Relaxed structures: Mg2Cr2O7

The outermost plane of O on both faces of a (110) film of Mg2Cr2O7 was replaced by S or Se. The film has 33 atoms in its cell. They relaxed, at the in-plane lattice that an earlier step gave it.

A (110) film of Mg2Cr2O7, about 15 Å thick (on the ordered crystal's own axes), spin-polarized, relaxed in PBEsol:
33
Lattice="4.9168 -0.0001 0 -0.561 5.301 0 0 0 27.0616" pbc="T T F"
O 3.362 3.519 6.45
O 1.491 1.35 6.556
Mg -0.122 4.915 7.1
Cr 2.275 2.61 7.33
O 1.156 3.676 8.014
O 3.081 1.951 8.603
O 4.213 5.259 8.903
Cr 3.9 1.021 9.928
Mg 0.573 4.162 10.104
O -0.171 2.354 10.564
O 2.399 0.449 10.674
O 4.173 5.267 11.436
O 1.897 3.391 11.585
Mg 1.132 1.543 11.968
Cr 2.742 4.664 12.286
O 2.398 0.436 13.224
O 3.58 3.831 13.531
O 0.406 1.926 13.838
Cr 4.418 2.998 14.776
Mg 1.672 0.819 15.093
O 0.346 4.272 15.477
O 2.987 2.396 15.626
O 0.405 1.913 16.388
O 2.975 0.008 16.498
Mg 1.67 3.501 16.957
Cr 3.821 1.341 17.133
O 2.947 2.403 18.159
O 4.64 0.41 18.458
O 1.087 3.987 19.048
Cr -0.032 5.053 19.732
Mg 2.365 2.747 19.962
O 1.313 1.011 20.506
O 3.798 4.144 20.612

A (110) film of Mg2Cr2O7, about 15 Å thick (on the ordered crystal's own axes), spin-polarized, relaxed in r2SCAN:
33
Lattice="4.9168 -0.0001 0 -0.561 5.301 0 0 0 27.0616" pbc="T T F"
O 3.363 3.51 6.405
O 1.509 1.356 6.519
Mg -0.131 4.926 7.092
Cr 2.287 2.61 7.292
O 1.168 3.671 7.939
O 3.087 1.972 8.551
O 4.224 5.237 8.886
Cr 3.918 1.004 9.943
Mg 0.555 4.175 10.131
O -0.157 2.364 10.546
O 2.389 0.453 10.668
O 4.173 5.272 11.441
O 1.893 3.396 11.593
Mg 1.133 1.551 11.959
Cr 2.733 4.67 12.291
O 2.397 0.444 13.228
O 3.58 3.831 13.531
O 0.407 1.918 13.833
Cr 4.427 2.993 14.77
Mg 1.671 0.811 15.102
O 0.35 4.267 15.469
O 2.987 2.39 15.621
O 0.415 1.908 16.393
O 2.4 5.298 16.515
Mg 1.688 3.488 16.931
Cr 3.803 1.358 17.119
O 2.936 2.425 18.176
O 4.634 0.39 18.511
O 1.076 3.992 19.122
Cr -0.044 5.053 19.769
Mg 2.374 2.736 19.969
O 1.296 1.006 20.543
O 3.797 4.152 20.657

A (110) film of Mg2Cr2O7, about 15 Å thick (on the ordered crystal's own axes), with S for the outermost O, spin-polarized, relaxed in PBEsol:
33
Lattice="4.9168 -0.0001 0 -0.561 5.301 0 0 0 27.1615" pbc="T T F"
S 3.445 3.626 5.887
S 1.061 1.568 6.069
Cr 2.311 2.644 7.333
Mg 0.075 4.841 7.28
O 1.408 3.746 8.237
O 3.155 1.714 8.421
O 4.237 5.111 9.016
Cr 3.906 0.962 9.911
Mg 0.619 4.128 10.211
O -0.173 2.307 10.516
O 2.408 0.455 10.709
O 4.172 5.267 11.505
O 1.878 3.388 11.67
Mg 1.126 1.533 12.002
Cr 2.742 4.674 12.346
O 2.409 0.455 13.278
O 3.58 3.831 13.581
O 0.395 1.907 13.883
Cr 4.418 2.989 14.815
Mg 1.678 0.828 15.16
O 0.365 4.275 15.491
O 2.988 2.396 15.656
O 0.396 1.906 16.452
O 2.978 0.055 16.646
Mg 1.624 3.535 16.951
Cr 3.815 1.4 17.251
O 2.923 2.552 18.146
O 4.566 0.648 18.741
O 0.835 3.917 18.925
Cr -0.068 5.019 19.829
Mg 2.168 2.821 19.881
S 1.743 0.794 21.093
S 3.715 4.037 21.274

A (110) film of Mg2Cr2O7, about 15 Å thick (on the ordered crystal's own axes), with S for the outermost O, spin-polarized, relaxed in r2SCAN:
33
Lattice="4.9168 -0.0001 0 -0.561 5.301 0 0 0 27.1615" pbc="T T F"
S 3.393 3.702 5.847
S 1.148 1.468 6.004
Cr 2.328 2.615 7.268
Mg 0.06 4.81 7.291
O 1.383 3.655 8.178
O 3.214 1.738 8.321
O 4.258 5.095 9.006
Cr 3.927 0.945 9.939
Mg 0.6 4.127 10.231
O -0.165 2.32 10.525
O 2.39 0.453 10.692
O 4.166 5.272 11.508
O 1.877 3.389 11.674
Mg 1.125 1.539 11.993
Cr 2.732 4.675 12.35
O 2.402 0.457 13.278
O 3.58 3.831 13.581
O 0.402 1.905 13.884
Cr 4.428 2.988 14.811
Mg 1.679 0.823 15.168
O 0.366 4.274 15.487
O 2.994 2.391 15.654
O 0.414 1.908 16.469
O 2.969 0.042 16.636
Mg 1.643 3.536 16.931
Cr 3.794 1.417 17.223
O 2.902 2.568 18.156
O 4.507 0.624 18.84
O 0.86 4.007 18.984
Mg 2.184 2.852 19.87
Cr -0.085 5.047 19.893
S 1.657 0.893 21.158
S 3.767 3.961 21.314

A (110) film of Mg2Cr2O7, about 15 Å thick (on the ordered crystal's own axes), with Se for the outermost O, spin-polarized, relaxed in PBEsol:
33
Lattice="4.9168 -0.0001 0 -0.561 5.301 0 0 0 27.1615" pbc="T T F"
Se 1.764 2.626 6.039
Se -0.267 3.828 5.989
Mg 1.469 0.445 7.708
Cr 3.182 3.375 7.94
O 3.076 1.659 8.369
O 1.852 4.25 8.604
O 4.285 4.985 8.822
Cr 3.905 0.857 9.867
Mg 0.638 4.118 10.244
O -0.07 2.222 10.33
O 2.432 0.518 10.795
O 4.187 5.198 11.444
O 1.826 3.416 11.737
Mg 1.113 1.53 11.988
Cr 2.739 4.696 12.359
O 2.453 0.495 13.316
O 3.58 3.831 13.581
O 0.351 1.867 13.846
Cr 4.421 2.967 14.802
Mg 1.691 0.832 15.173
O 0.417 4.247 15.424
O 2.973 2.465 15.717
O 0.372 1.843 16.367
O 2.875 0.14 16.832
Mg 1.605 3.544 16.918
Cr 3.816 1.505 17.295
O 2.875 2.678 18.339
O 0.391 3.413 18.558
O 4.645 0.702 18.793
Cr 3.978 4.288 19.221
Mg 1.335 1.916 19.453
Se 0.479 5.036 21.123
Se 2.51 3.835 21.173

A (110) film of Mg2Cr2O7, about 15 Å thick (on the ordered crystal's own axes), with Se for the outermost O, spin-polarized, relaxed in r2SCAN:
33
Lattice="4.9168 -0.0001 0 -0.561 5.301 0 0 0 27.1615" pbc="T T F"
Se -0.272 3.944 5.935
Se 1.624 2.58 6.012
Mg 1.442 0.462 7.745
Cr 3.143 3.37 7.879
O 3.052 1.663 8.341
O 1.832 4.241 8.571
O 4.286 4.995 8.843
Cr 3.906 0.867 9.876
Mg 0.636 4.125 10.243
O -0.083 2.245 10.332
O 2.414 0.515 10.785
O 4.182 5.214 11.456
O 1.828 3.418 11.731
Mg 1.113 1.537 11.983
Cr 2.733 4.699 12.362
O 2.45 0.497 13.316
O 3.58 3.831 13.581
O 0.354 1.865 13.845
Cr 4.427 2.964 14.8
Mg 1.691 0.824 15.179
O 0.416 4.245 15.43
O 2.978 2.449 15.706
O 0.391 1.847 16.377
O 2.887 0.116 16.829
Mg 1.607 3.537 16.918
Cr 3.815 1.495 17.286
O 2.874 2.667 18.318
O 0.411 3.421 18.591
O 4.669 0.699 18.821
Cr 4.017 4.293 19.283
Mg 1.362 1.9 19.416
Se 0.619 5.083 21.149
Se 2.516 3.718 21.227
